Relaxed structures from a DFT study of Ru on Mo's site in MoSe2 (P63/mmc)

They can include metastable forms and reference structures, such as a clean host or a free molecule. Learned potentials proposed many of the starting structures, and made any amorphous part.

A periodic cell (Mo17RuSe36, charge -2), relaxed in r2SCAN+rVV10:
54
Lattice="9.916 0 0 4.958 8.5875 0 0 0 13.0926" pbc="T T T"
Se 1.752 0.892 1.545
Se 11.554 6.701 1.519
Se 4.973 0.936 1.603
Se 3.264 3.823 1.633
Se 6.561 3.852 1.585
Se 4.954 6.703 1.63
Se 8.279 6.681 1.592
Se 8.321 1.031 1.72
Se 9.896 3.72 1.73
Ru 10.166 1.729 3.271
Mo 3.302 1.867 3.269
Mo 6.517 1.994 3.27
Mo 4.938 4.777 3.271
Mo 8.154 4.816 3.269
Mo 11.568 4.909 3.271
Mo 6.654 7.649 3.272
Mo 9.956 7.597 3.268
Mo 13.148 7.585 3.267
Se 8.322 1.031 4.82
Se 9.904 3.721 4.804
Se 4.974 0.936 4.936
Se 3.263 3.825 4.908
Se 4.95 6.704 4.915
Se 8.283 6.683 4.944
Se 1.759 0.895 4.997
Se 6.566 3.855 4.955
Se 11.566 6.712 5.015
Se 9.913 1.913 8.147
Se 4.953 4.777 8.15
Se 11.558 4.773 8.147
Se 3.3 1.913 8.16
Se 6.605 1.911 8.155
Se 8.251 4.771 8.157
Se 6.603 7.629 8.156
Se 9.913 7.637 8.152
Se 13.213 7.639 8.152
Mo 1.649 0.955 9.813
Mo 4.966 0.959 9.818
Mo 8.265 0.969 9.815
Mo 3.3 3.836 9.815
Mo 6.605 3.816 9.817
Mo 9.917 3.824 9.817
Mo 4.957 6.686 9.817
Mo 8.265 6.686 9.818
Mo 11.566 6.676 9.815
Se 3.3 1.915 11.471
Se 6.613 1.912 11.484
Se 9.915 1.911 11.477
Se 4.953 4.777 11.481
Se 8.254 4.772 11.479
Se 11.561 4.776 11.484
Se 6.606 7.637 11.479
Se 9.918 7.633 11.481
Se 13.213 7.642 11.478

A periodic cell (Mo17RuSe36), relaxed in r2SCAN+rVV10:
54
Lattice="9.916 0 0 4.958 8.5875 0 0 0 13.0926" pbc="T T T"
Se 4.965 0.983 1.621
Se 3.295 3.807 1.624
Se 6.658 3.807 1.625
Se 9.934 3.934 1.565
Se 4.971 6.602 1.59
Se 8.286 6.707 1.591
Se 11.57 6.717 1.592
Se 1.536 0.955 1.714
Se 8.402 0.952 1.712
Mo 3.286 1.904 3.273
Mo 6.642 1.904 3.273
Ru 9.923 2.209 3.274
Mo 4.969 4.733 3.274
Mo 8.318 4.818 3.273
Mo 11.545 4.816 3.272
Mo 6.593 7.502 3.272
Mo 13.256 7.508 3.271
Mo 9.92 7.663 3.273
Se 1.538 0.954 4.835
Se 8.404 0.951 4.833
Se 4.966 0.983 4.925
Se 3.294 3.807 4.922
Se 6.659 3.807 4.921
Se 9.936 3.936 4.981
Se 4.97 6.603 4.954
Se 8.286 6.707 4.955
Se 11.573 6.718 4.952
Se 3.315 1.908 8.159
Se 6.624 1.907 8.159
Se 9.927 1.911 8.162
Se 4.97 4.767 8.162
Se 8.273 4.773 8.162
Se 11.582 4.774 8.161
Se 6.622 7.636 8.161
Se 9.928 7.637 8.162
Se 13.236 7.636 8.161
Mo 1.668 0.962 9.819
Mo 4.974 0.961 9.818
Mo 8.282 0.961 9.819
Mo 3.322 3.82 9.819
Mo 6.629 3.819 9.819
Mo 9.933 3.824 9.818
Mo 4.976 6.682 9.818
Mo 8.28 6.687 9.819
Mo 11.587 6.688 9.818
Se 3.316 1.909 11.478
Se 6.624 1.907 11.478
Se 9.928 1.912 11.477
Se 4.97 4.767 11.476
Se 8.274 4.773 11.474
Se 11.582 4.774 11.475
Se 6.621 7.636 11.476
Se 9.93 7.637 11.476
Se 13.236 7.634 11.475

A periodic cell (Mo17RuSe36, atomic moments summing to 1.8 μB), relaxed in r2SCAN+rVV10:
54
Lattice="9.916 0 0 4.958 8.5875 0 0 0 13.0926" pbc="T T T"
Se 4.968 0.945 1.573
Se 3.309 3.806 1.615
Se 6.618 3.814 1.615
Se 9.916 3.866 1.594
Se 4.963 6.659 1.598
Se 8.277 6.689 1.6
Se 11.563 6.685 1.611
Se 1.601 0.985 1.689
Se 8.306 0.973 1.671
Mo 3.364 1.889 3.271
Mo 6.566 1.9 3.272
Ru 9.89 2.038 3.271
Mo 4.961 4.761 3.27
Mo 8.262 4.788 3.27
Mo 11.569 4.771 3.271
Mo 6.608 7.569 3.27
Mo 13.234 7.574 3.271
Mo 9.911 7.655 3.271
Se 1.601 0.983 4.854
Se 8.306 0.971 4.872
Se 3.309 3.806 4.925
Se 6.619 3.814 4.926
Se 9.914 3.865 4.946
Se 4.963 6.658 4.942
Se 8.277 6.688 4.942
Se 11.564 6.685 4.93
Se 4.965 0.944 4.97
Se 3.304 1.904 8.157
Se 6.611 1.904 8.157
Se 9.915 1.907 8.158
Se 4.957 4.766 8.158
Se 8.263 4.768 8.158
Se 11.569 4.768 8.158
Se 6.61 7.632 8.157
Se 9.916 7.632 8.158
Se 13.222 7.632 8.156
Mo 1.656 0.957 9.815
Mo 4.962 0.956 9.816
Mo 8.269 0.956 9.815
Mo 3.311 3.817 9.815
Mo 6.615 3.817 9.815
Mo 9.921 3.818 9.815
Mo 4.962 6.681 9.814
Mo 8.268 6.682 9.815
Mo 11.574 6.682 9.815
Se 3.303 1.904 11.474
Se 6.611 1.904 11.473
Se 9.915 1.905 11.473
Se 4.958 4.766 11.473
Se 8.262 4.768 11.472
Se 11.569 4.768 11.472
Se 6.609 7.631 11.472
Se 9.917 7.63 11.473
Se 13.222 7.63 11.472

A periodic cell (Mo17RuSe36, charge +2), relaxed in r2SCAN+rVV10:
54
Lattice="9.916 0 0 4.958 8.5875 0 0 0 13.0926" pbc="T T T"
Se 1.628 0.961 1.627
Se 4.959 0.953 1.6
Se 8.294 0.97 1.625
Se 3.306 3.817 1.587
Se 6.612 3.818 1.587
Se 9.911 3.8 1.625
Se 4.959 6.679 1.587
Se 8.268 6.683 1.579
Se 11.568 6.683 1.595
Mo 3.299 1.91 3.259
Mo 6.612 1.91 3.259
Ru 9.915 1.909 3.267
Mo 4.954 4.764 3.255
Mo 8.248 4.777 3.259
Mo 11.571 4.765 3.257
Mo 6.61 7.615 3.258
Mo 9.91 7.628 3.258
Mo 13.224 7.628 3.258
Se 1.641 0.956 4.898
Se 4.958 0.952 4.918
Se 8.284 0.963 4.9
Se 3.31 3.819 4.924
Se 6.608 3.819 4.927
Se 9.914 3.803 4.894
Se 4.96 6.671 4.926
Se 8.269 6.682 4.938
Se 11.567 6.68 4.921
Se 3.305 1.906 8.149
Se 6.609 1.905 8.149
Se 9.916 1.906 8.149
Se 8.262 4.77 8.148
Se 11.569 4.77 8.148
Se 6.611 7.632 8.149
Se 9.914 7.631 8.15
Se 13.22 7.631 8.148
Se 4.957 4.77 8.153
Mo 1.658 0.958 9.806
Mo 4.963 0.957 9.806
Mo 8.268 0.958 9.804
Mo 3.309 3.82 9.806
Mo 6.618 3.819 9.805
Mo 9.921 3.821 9.802
Mo 4.963 6.686 9.806
Mo 8.268 6.683 9.805
Mo 11.573 6.683 9.805
Se 3.304 1.905 11.461
Se 6.611 1.905 11.461
Se 9.915 1.908 11.456
Se 4.958 4.768 11.458
Se 8.266 4.768 11.46
Se 11.565 4.769 11.46
Se 6.611 7.634 11.461
Se 9.915 7.631 11.46
Se 13.218 7.634 11.46

A periodic cell (Mo17RuSe36, charge -1, atomic moments summing to 0.9 μB), relaxed in r2SCAN+rVV10:
54
Lattice="9.916 0 0 4.958 8.5875 0 0 0 13.0926" pbc="T T T"
Se 4.979 0.963 1.575
Se 3.301 3.797 1.628
Se 6.645 3.805 1.628
Se 9.93 3.941 1.551
Se 4.973 6.617 1.589
Se 8.286 6.704 1.598
Se 11.569 6.707 1.602
Se 1.551 0.979 1.725
Se 8.387 0.967 1.72
Mo 3.361 1.878 3.272
Mo 6.589 1.889 3.275
Ru 9.908 2.212 3.273
Mo 4.967 4.745 3.272
Mo 8.308 4.809 3.272
Mo 11.55 4.799 3.273
Mo 6.597 7.515 3.272
Mo 13.256 7.512 3.272
Mo 9.917 7.676 3.273
Se 1.551 0.977 4.824
Se 8.387 0.965 4.828
Se 3.3 3.797 4.916
Se 6.647 3.807 4.916
Se 8.285 6.703 4.948
Se 11.571 6.708 4.943
Se 4.972 0.96 4.973
Se 9.928 3.94 4.993
Se 4.971 6.616 4.955
Se 3.316 1.907 8.157
Se 6.625 1.906 8.158
Se 9.928 1.912 8.158
Se 4.97 4.768 8.158
Se 8.275 4.773 8.16
Se 11.583 4.773 8.161
Se 6.621 7.636 8.159
Se 9.929 7.639 8.159
Se 13.237 7.638 8.158
Mo 1.667 0.962 9.819
Mo 4.973 0.961 9.819
Mo 8.284 0.961 9.819
Mo 3.325 3.818 9.819
Mo 6.627 3.819 9.818
Mo 9.932 3.822 9.82
Mo 4.974 6.682 9.818
Mo 8.281 6.688 9.819
Mo 11.587 6.69 9.817
Se 3.315 1.908 11.481
Se 6.625 1.907 11.48
Se 9.929 1.911 11.482
Se 4.971 4.768 11.48
Se 8.273 4.773 11.475
Se 11.583 4.774 11.475
Se 6.62 7.635 11.476
Se 9.931 7.636 11.479
Se 13.236 7.634 11.477

A periodic cell (Mo17RuSe36, charge +1, atomic moments summing to 0.9 μB), relaxed in r2SCAN+rVV10:
54
Lattice="9.916 0 0 4.958 8.5875 0 0 0 13.0926" pbc="T T T"
Se 4.968 0.969 1.618
Se 3.313 3.815 1.614
Se 6.638 3.819 1.612
Se 9.93 3.875 1.604
Se 4.97 6.65 1.596
Se 8.286 6.696 1.592
Se 11.574 6.7 1.601
Se 1.595 0.962 1.673
Se 8.342 0.965 1.669
Mo 3.302 1.913 3.273
Mo 6.629 1.915 3.273
Ru 9.921 2.065 3.273
Mo 4.97 4.756 3.273
Mo 8.287 4.799 3.273
Mo 11.57 4.792 3.273
Mo 6.612 7.558 3.272
Mo 9.922 7.645 3.273
Mo 13.243 7.57 3.272
Se 1.596 0.961 4.873
Se 4.969 0.969 4.928
Se 8.343 0.964 4.877
Se 3.313 3.815 4.932
Se 6.639 3.818 4.934
Se 9.931 3.875 4.941
Se 4.97 6.649 4.948
Se 11.575 6.7 4.944
Se 8.286 6.695 4.954
Se 3.316 1.911 8.161
Se 6.623 1.91 8.161
Se 9.928 1.913 8.164
Se 4.97 4.772 8.164
Se 8.274 4.776 8.162
Se 11.581 4.776 8.162
Se 6.622 7.639 8.162
Se 9.928 7.639 8.163
Se 13.234 7.638 8.162
Mo 1.669 0.964 9.819
Mo 4.975 0.964 9.819
Mo 8.281 0.963 9.819
Mo 3.322 3.824 9.819
Mo 6.629 3.823 9.818
Mo 9.933 3.826 9.818
Mo 4.976 6.688 9.819
Mo 8.28 6.689 9.819
Mo 11.587 6.689 9.818
Se 3.317 1.911 11.476
Se 6.623 1.911 11.476
Se 9.928 1.914 11.474
Se 4.97 4.772 11.473
Se 8.275 4.775 11.474
Se 11.581 4.775 11.474
Se 6.622 7.638 11.475
Se 9.929 7.638 11.474
Se 13.234 7.637 11.475

A periodic cell (Mo17RuSe36, charge -2), relaxed in r2SCAN+rVV10:
54
Lattice="9.916 0 0 4.958 8.5875 0 0 0 13.0926" pbc="T T T"
Se 9.928 4.05 1.437
Se 8.336 0.92 1.618
Se 4.981 1.009 1.622
Se 3.298 3.783 1.623
Se 6.653 3.823 1.605
Se 5.008 6.637 1.612
Se 11.592 6.727 1.579
Se 8.274 6.795 1.577
Se 1.496 1.005 1.815
Ru 9.693 2.325 3.094
Mo 11.531 4.812 3.233
Mo 8.347 4.887 3.198
Mo 3.298 1.88 3.295
Mo 6.691 1.886 3.251
Mo 4.968 4.739 3.261
Mo 6.631 7.543 3.328
Mo 13.27 7.527 3.262
Mo 9.939 7.682 3.26
Se 8.49 0.943 4.817
Se 5.014 0.995 4.918
Se 3.277 3.808 4.9
Se 6.704 3.828 4.869
Se 9.91 3.905 4.896
Se 4.976 6.608 4.948
Se 8.334 6.701 4.948
Se 11.583 6.709 4.924
Se 1.792 0.812 5.112
Se 3.3 1.901 8.105
Se 6.613 1.903 8.113
Se 9.912 1.91 8.118
Se 4.956 4.763 8.123
Se 8.259 4.77 8.118
Se 11.568 4.768 8.121
Se 6.607 7.635 8.107
Se 9.908 7.636 8.116
Se 13.221 7.638 8.108
Mo 1.657 0.958 9.774
Mo 4.956 0.96 9.777
Mo 8.266 0.954 9.78
Mo 3.307 3.811 9.784
Mo 6.617 3.814 9.779
Mo 9.914 3.822 9.782
Mo 4.956 6.683 9.781
Mo 8.259 6.684 9.777
Mo 11.576 6.687 9.778
Se 3.298 1.9 11.446
Se 6.608 1.903 11.441
Se 9.914 1.907 11.441
Se 4.957 4.765 11.44
Se 8.255 4.774 11.439
Se 11.57 4.771 11.437
Se 6.605 7.636 11.437
Se 9.912 7.632 11.436
Se 13.22 7.632 11.44

A periodic cell (Mo37RuSe76), relaxed in r2SCAN+rVV10:
114
Lattice="-11.5687 -8.5875 0 -13.2214 5.725 0 -6.6107 0 -13.0926" pbc="T T T"
Se -24.785 -4.776 -11.471
Se -21.466 -4.78 -11.475
Se -14.895 -4.783 -11.475
Se -18.179 -4.664 -11.524
Se -26.484 -1.922 -11.479
Se -23.159 -1.92 -11.481
Se -19.843 -1.88 -11.48
Se -16.51 -1.882 -11.482
Se -13.208 -1.915 -11.476
Se -9.919 -1.93 -11.502
Se -24.809 0.937 -11.477
Se -21.506 0.935 -11.479
Se -18.161 0.944 -11.481
Se -11.526 0.945 -11.479
Se -14.846 0.954 -11.48
Se -19.832 3.739 -11.495
Se -16.519 3.797 -11.502
Se -16.646 -7.646 -11.391
Se -8.144 0.943 -11.391
Mo -14.908 -6.692 -9.819
Ru -18.179 -6.393 -9.819
Mo -26.46 -3.829 -9.819
Mo -23.128 -3.823 -9.82
Mo -19.808 -3.783 -9.82
Mo -16.549 -3.785 -9.819
Mo -13.236 -3.828 -9.819
Mo -8.245 -1.089 -9.819
Mo -24.819 -0.973 -9.819
Mo -21.51 -0.962 -9.82
Mo -14.853 -0.95 -9.819
Mo -11.544 -0.965 -9.819
Mo -18.172 -0.948 -9.82
Mo -23.16 1.901 -9.819
Mo -19.833 1.863 -9.819
Mo -16.502 1.905 -9.819
Mo -13.192 1.898 -9.819
Mo -9.884 1.899 -9.819
Mo -18.196 4.633 -9.819
Se -16.646 -7.646 -8.247
Se -21.466 -4.78 -8.164
Se -14.895 -4.783 -8.163
Se -11.588 -4.788 -8.162
Se -26.484 -1.922 -8.159
Se -23.159 -1.921 -8.158
Se -19.843 -1.88 -8.159
Se -16.51 -1.882 -8.157
Se -13.208 -1.916 -8.163
Se -21.506 0.935 -8.16
Se -18.161 0.944 -8.158
Se -11.526 0.945 -8.159
Se -8.144 0.943 -8.247
Se -14.846 0.954 -8.159
Se -13.216 3.811 -8.167
Se -18.179 -4.664 -8.115
Se -9.919 -1.931 -8.136
Se -19.832 3.738 -8.143
Se -16.519 3.797 -8.137
Se -18.178 -6.677 -4.931
Se -14.876 -6.68 -4.934
Se -11.569 -6.678 -4.934
Se -23.137 -3.817 -4.932
Se -19.833 -3.814 -4.93
Se -16.526 -3.815 -4.93
Se -13.222 -3.817 -4.933
Se -9.915 -3.817 -4.934
Se -21.484 -0.954 -4.932
Se -18.18 -0.954 -4.93
Se -14.875 -0.954 -4.933
Se -11.568 -0.953 -4.935
Se -8.261 -0.951 -4.935
Se -4.957 -0.952 -4.933
Se -19.832 1.906 -4.932
Se -16.527 1.908 -4.932
Se -13.22 1.91 -4.933
Se -9.912 1.909 -4.935
Se -14.873 4.771 -4.932
Mo -13.221 -7.632 -3.275
Mo -21.484 -4.771 -3.272
Mo -18.179 -4.77 -3.272
Mo -14.874 -4.772 -3.273
Mo -11.568 -4.769 -3.274
Mo -8.263 -4.772 -3.272
Mo -23.138 -1.907 -3.274
Mo -19.833 -1.907 -3.27
Mo -16.526 -1.907 -3.271
Mo -13.221 -1.907 -3.275
Mo -9.915 -1.907 -3.277
Mo -6.61 -1.908 -3.275
Mo -18.179 0.954 -3.272
Mo -14.873 0.954 -3.274
Mo -11.566 0.955 -3.275
Mo -8.261 0.956 -3.273
Mo -4.957 0.956 -3.272
Mo -16.526 3.817 -3.273
Mo -13.221 3.817 -3.272
Se -14.871 -6.68 -1.612
Se -11.569 -6.677 -1.616
Se -23.138 -3.815 -1.613
Se -19.832 -3.816 -1.612
Se -16.525 -3.817 -1.612
Se -13.221 -3.815 -1.615
Se -9.915 -3.814 -1.616
Se -6.611 -3.816 -1.614
Se -21.488 -0.955 -1.61
Se -18.18 -0.954 -1.611
Se -14.872 -0.953 -1.613
Se -11.567 -0.954 -1.616
Se -8.262 -0.954 -1.616
Se -4.958 -0.954 -1.614
Se -16.525 1.909 -1.614
Se -13.22 1.906 -1.614
Se -9.915 1.908 -1.614
Se -6.609 1.909 -1.612
Se -14.874 4.773 -1.614

A periodic cell (Mo37RuSe76, charge +2), relaxed in r2SCAN+rVV10:
114
Lattice="-11.5687 -8.5875 0 -13.2214 5.725 0 -6.6107 0 -13.0926" pbc="T T T"
Se -16.545 -7.625 -11.458
Se -24.796 -4.766 -11.484
Se -21.49 -4.767 -11.486
Se -18.179 -4.791 -11.456
Se -14.869 -4.767 -11.485
Se -26.444 -1.907 -11.486
Se -23.145 -1.907 -11.484
Se -19.832 -1.909 -11.486
Se -16.526 -1.909 -11.485
Se -13.216 -1.906 -11.483
Se -9.914 -1.908 -11.486
Se -21.483 0.946 -11.484
Se -18.181 0.948 -11.484
Se -24.785 0.959 -11.483
Se -14.875 0.954 -11.479
Se -11.57 0.955 -11.485
Se -8.245 0.965 -11.458
Se -19.833 3.81 -11.487
Se -16.528 3.815 -11.486
Ru -18.18 -6.682 -9.818
Mo -14.875 -6.678 -9.82
Mo -26.451 -3.813 -9.82
Mo -23.14 -3.816 -9.82
Mo -19.833 -3.816 -9.819
Mo -16.525 -3.817 -9.819
Mo -13.218 -3.815 -9.82
Mo -21.487 -0.964 -9.82
Mo -18.18 -0.961 -9.819
Mo -14.87 -0.958 -9.82
Mo -8.261 -0.953 -9.819
Mo -24.795 -0.946 -9.82
Mo -11.561 -0.95 -9.82
Mo -23.126 1.91 -9.82
Mo -19.832 1.906 -9.819
Mo -16.534 1.909 -9.819
Mo -13.22 1.916 -9.82
Mo -9.917 1.911 -9.819
Mo -18.181 4.769 -9.819
Se -16.542 -7.625 -8.179
Se -21.491 -4.766 -8.153
Se -18.179 -4.79 -8.181
Se -14.867 -4.767 -8.154
Se -11.563 -4.766 -8.157
Se -26.444 -1.907 -8.154
Se -23.145 -1.907 -8.156
Se -19.832 -1.908 -8.153
Se -16.525 -1.908 -8.154
Se -13.215 -1.906 -8.156
Se -9.914 -1.909 -8.153
Se -21.482 0.946 -8.156
Se -18.18 0.948 -8.156
Se -14.874 0.954 -8.16
Se -11.57 0.955 -8.155
Se -8.248 0.964 -8.18
Se -19.832 3.809 -8.152
Se -16.527 3.815 -8.153
Se -13.227 3.821 -8.156
Se -18.178 -6.679 -4.928
Se -14.874 -6.68 -4.932
Se -11.568 -6.679 -4.935
Se -23.136 -3.817 -4.932
Se -19.829 -3.816 -4.932
Se -16.527 -3.816 -4.931
Se -13.222 -3.816 -4.932
Se -9.915 -3.815 -4.933
Se -21.483 -0.953 -4.933
Se -18.178 -0.953 -4.932
Se -14.874 -0.953 -4.932
Se -11.568 -0.953 -4.931
Se -8.264 -0.952 -4.932
Se -4.957 -0.953 -4.932
Se -19.832 1.909 -4.931
Se -16.526 1.909 -4.932
Se -13.221 1.909 -4.931
Se -9.915 1.908 -4.932
Se -14.873 4.77 -4.932
Mo -13.221 -7.634 -3.276
Mo -21.483 -4.771 -3.274
Mo -18.178 -4.771 -3.27
Mo -14.873 -4.771 -3.273
Mo -11.569 -4.771 -3.276
Mo -8.264 -4.771 -3.273
Mo -23.136 -1.908 -3.276
Mo -19.831 -1.908 -3.273
Mo -16.526 -1.908 -3.273
Mo -13.221 -1.908 -3.273
Mo -9.916 -1.908 -3.273
Mo -6.611 -1.908 -3.273
Mo -18.179 0.955 -3.273
Mo -14.874 0.954 -3.273
Mo -11.568 0.955 -3.272
Mo -8.263 0.955 -3.27
Mo -4.957 0.954 -3.271
Mo -16.526 3.817 -3.273
Mo -13.22 3.818 -3.273
Se -14.872 -6.679 -1.614
Se -11.567 -6.678 -1.619
Se -23.135 -3.815 -1.615
Se -19.831 -3.815 -1.614
Se -16.525 -3.816 -1.614
Se -13.219 -3.816 -1.615
Se -9.917 -3.816 -1.614
Se -6.61 -3.816 -1.615
Se -21.484 -0.955 -1.614
Se -18.179 -0.953 -1.614
Se -14.873 -0.953 -1.614
Se -11.568 -0.953 -1.614
Se -8.263 -0.954 -1.614
Se -4.958 -0.954 -1.614
Se -16.526 1.909 -1.614
Se -13.221 1.91 -1.614
Se -9.916 1.91 -1.613
Se -6.61 1.909 -1.611
Se -14.874 4.773 -1.614

A periodic cell (Mo37RuSe76, charge -1, atomic moments summing to 0.9 μB), relaxed in r2SCAN+rVV10:
114
Lattice="-11.5687 -8.5875 0 -13.2214 5.725 0 -6.6107 0 -13.0926" pbc="T T T"
Se -24.783 -4.78 -11.468
Se -21.473 -4.785 -11.473
Se -14.891 -4.787 -11.471
Se -18.181 -4.66 -11.534
Se -26.449 -1.93 -11.498
Se -23.145 -1.919 -11.481
Se -19.837 -1.885 -11.476
Se -16.515 -1.887 -11.478
Se -13.216 -1.919 -11.474
Se -9.925 -1.927 -11.501
Se -24.804 0.937 -11.474
Se -21.501 0.943 -11.478
Se -11.553 0.936 -11.489
Se -18.165 0.954 -11.481
Se -14.858 0.954 -11.479
Se -19.832 3.763 -11.491
Se -16.517 3.809 -11.5
Se -16.635 -7.615 -11.377
Se -8.167 0.957 -11.389
Mo -14.835 -6.703 -9.819
Ru -18.208 -6.396 -9.819
Mo -26.452 -3.82 -9.819
Mo -23.127 -3.821 -9.819
Mo -19.821 -3.793 -9.819
Mo -16.544 -3.791 -9.819
Mo -13.233 -3.83 -9.819
Mo -8.257 -1.078 -9.819
Mo -24.806 -0.979 -9.819
Mo -21.5 -0.958 -9.819
Mo -11.554 -0.965 -9.819
Mo -18.171 -0.94 -9.819
Mo -14.862 -0.95 -9.819
Mo -23.157 1.904 -9.819
Mo -19.831 1.878 -9.819
Mo -16.506 1.915 -9.819
Mo -13.201 1.892 -9.819
Mo -9.934 1.893 -9.819
Mo -18.187 4.652 -9.819
Se -16.635 -7.615 -8.261
Se -21.473 -4.785 -8.165
Se -14.891 -4.787 -8.167
Se -11.583 -4.788 -8.164
Se -23.145 -1.919 -8.157
Se -19.837 -1.886 -8.163
Se -16.516 -1.887 -8.16
Se -13.216 -1.919 -8.164
Se -21.5 0.942 -8.161
Se -18.165 0.954 -8.158
Se -14.858 0.954 -8.16
Se -8.167 0.957 -8.25
Se -13.215 3.808 -8.17
Se -18.181 -4.66 -8.104
Se -26.449 -1.931 -8.14
Se -9.925 -1.927 -8.137
Se -11.553 0.936 -8.149
Se -19.832 3.763 -8.148
Se -16.517 3.809 -8.138
Se -18.177 -6.678 -4.934
Se -14.875 -6.68 -4.935
Se -11.568 -6.678 -4.934
Se -23.137 -3.816 -4.932
Se -19.833 -3.815 -4.931
Se -16.525 -3.815 -4.932
Se -13.222 -3.817 -4.934
Se -9.915 -3.817 -4.934
Se -21.484 -0.955 -4.932
Se -18.18 -0.954 -4.931
Se -14.874 -0.954 -4.933
Se -11.568 -0.954 -4.935
Se -8.261 -0.951 -4.936
Se -4.957 -0.951 -4.935
Se -19.832 1.906 -4.934
Se -16.527 1.909 -4.932
Se -13.22 1.91 -4.932
Se -9.912 1.909 -4.935
Se -14.872 4.771 -4.932
Mo -13.22 -7.632 -3.274
Mo -21.484 -4.77 -3.272
Mo -18.179 -4.77 -3.273
Mo -14.873 -4.772 -3.273
Mo -11.568 -4.77 -3.273
Mo -8.263 -4.772 -3.272
Mo -23.138 -1.907 -3.273
Mo -19.832 -1.907 -3.27
Mo -16.526 -1.908 -3.271
Mo -13.221 -1.907 -3.274
Mo -9.915 -1.907 -3.276
Mo -6.61 -1.908 -3.275
Mo -18.179 0.955 -3.272
Mo -14.873 0.955 -3.273
Mo -11.567 0.955 -3.275
Mo -8.261 0.956 -3.273
Mo -4.957 0.956 -3.272
Mo -16.526 3.818 -3.273
Mo -13.22 3.817 -3.27
Se -14.871 -6.68 -1.611
Se -11.569 -6.678 -1.612
Se -23.137 -3.814 -1.61
Se -19.831 -3.817 -1.611
Se -16.525 -3.817 -1.612
Se -13.221 -3.815 -1.614
Se -9.915 -3.814 -1.614
Se -6.611 -3.816 -1.613
Se -21.487 -0.955 -1.609
Se -18.179 -0.953 -1.611
Se -14.873 -0.953 -1.613
Se -11.567 -0.954 -1.615
Se -8.262 -0.954 -1.615
Se -4.959 -0.954 -1.614
Se -16.526 1.909 -1.613
Se -13.22 1.906 -1.612
Se -9.915 1.908 -1.614
Se -6.61 1.91 -1.612
Se -14.874 4.774 -1.611

A periodic cell (Mo37RuSe76, charge +1, atomic moments summing to 0.9 μB), relaxed in r2SCAN+rVV10:
114
Lattice="-11.5687 -8.5875 0 -13.2214 5.725 0 -6.6107 0 -13.0926" pbc="T T T"
Se -24.79 -4.761 -11.477
Se -21.479 -4.762 -11.481
Se -14.882 -4.763 -11.481
Se -18.179 -4.712 -11.49
Se -26.466 -1.904 -11.482
Se -23.153 -1.903 -11.483
Se -19.838 -1.883 -11.483
Se -16.519 -1.881 -11.483
Se -13.213 -1.899 -11.48
Se -9.921 -1.912 -11.496
Se -24.798 0.958 -11.48
Se -21.495 0.951 -11.481
Se -18.173 0.959 -11.482
Se -14.861 0.966 -11.478
Se -11.548 0.962 -11.481
Se -19.833 3.788 -11.489
Se -16.52 3.817 -11.495
Se -16.594 -7.625 -11.428
Se -8.196 0.963 -11.425
Mo -14.891 -6.669 -9.819
Ru -18.178 -6.516 -9.819
Mo -26.455 -3.809 -9.819
Mo -23.135 -3.807 -9.819
Mo -19.822 -3.789 -9.819
Mo -16.538 -3.788 -9.819
Mo -13.227 -3.808 -9.819
Mo -21.501 -0.953 -9.819
Mo -8.264 -1.015 -9.819
Mo -24.809 -0.95 -9.819
Mo -18.176 -0.942 -9.819
Mo -14.861 -0.944 -9.819
Mo -11.552 -0.945 -9.819
Mo -23.144 1.913 -9.819
Mo -19.836 1.899 -9.819
Mo -16.519 1.917 -9.819
Mo -13.204 1.918 -9.819
Mo -9.897 1.919 -9.819
Mo -18.18 4.71 -9.819
Se -16.593 -7.625 -8.211
Se -21.479 -4.761 -8.157
Se -14.882 -4.763 -8.157
Se -11.576 -4.767 -8.158
Se -26.465 -1.904 -8.156
Se -23.153 -1.903 -8.156
Se -19.838 -1.883 -8.156
Se -16.518 -1.881 -8.155
Se -13.213 -1.899 -8.158
Se -21.495 0.951 -8.157
Se -18.173 0.959 -8.157
Se -14.861 0.966 -8.16
Se -11.548 0.962 -8.157
Se -8.196 0.963 -8.214
Se -13.222 3.827 -8.161
Se -18.179 -4.712 -8.148
Se -9.921 -1.911 -8.143
Se -19.833 3.788 -8.15
Se -16.52 3.817 -8.143
Se -18.178 -6.678 -4.93
Se -14.875 -6.68 -4.934
Se -11.568 -6.679 -4.935
Se -23.137 -3.817 -4.933
Se -19.83 -3.816 -4.932
Se -16.526 -3.816 -4.931
Se -13.222 -3.816 -4.933
Se -9.915 -3.816 -4.933
Se -21.484 -0.954 -4.933
Se -18.179 -0.954 -4.931
Se -14.874 -0.954 -4.932
Se -11.568 -0.953 -4.933
Se -8.262 -0.952 -4.933
Se -4.958 -0.953 -4.932
Se -19.832 1.908 -4.931
Se -16.527 1.909 -4.932
Se -13.22 1.909 -4.933
Se -9.913 1.908 -4.934
Se -14.873 4.771 -4.932
Mo -13.221 -7.633 -3.275
Mo -21.484 -4.771 -3.274
Mo -18.179 -4.771 -3.271
Mo -14.873 -4.772 -3.273
Mo -11.569 -4.771 -3.275
Mo -8.264 -4.772 -3.272
Mo -23.137 -1.908 -3.275
Mo -19.832 -1.908 -3.272
Mo -16.526 -1.908 -3.272
Mo -13.221 -1.908 -3.274
Mo -9.916 -1.908 -3.274
Mo -6.611 -1.909 -3.273
Mo -18.179 0.954 -3.272
Mo -14.874 0.954 -3.273
Mo -11.567 0.954 -3.274
Mo -8.262 0.955 -3.272
Mo -4.957 0.955 -3.271
Mo -16.527 3.817 -3.273
Mo -13.221 3.817 -3.273
Se -14.871 -6.68 -1.612
Se -11.568 -6.678 -1.617
Se -23.136 -3.815 -1.614
Se -19.831 -3.816 -1.613
Se -16.525 -3.816 -1.613
Se -13.22 -3.815 -1.614
Se -9.916 -3.815 -1.614
Se -6.611 -3.816 -1.613
Se -21.486 -0.955 -1.612
Se -18.179 -0.954 -1.612
Se -14.873 -0.953 -1.613
Se -11.568 -0.953 -1.615
Se -8.263 -0.953 -1.614
Se -4.958 -0.954 -1.613
Se -16.526 1.909 -1.613
Se -13.22 1.908 -1.615
Se -9.915 1.909 -1.614
Se -6.609 1.909 -1.611
Se -14.873 4.773 -1.614
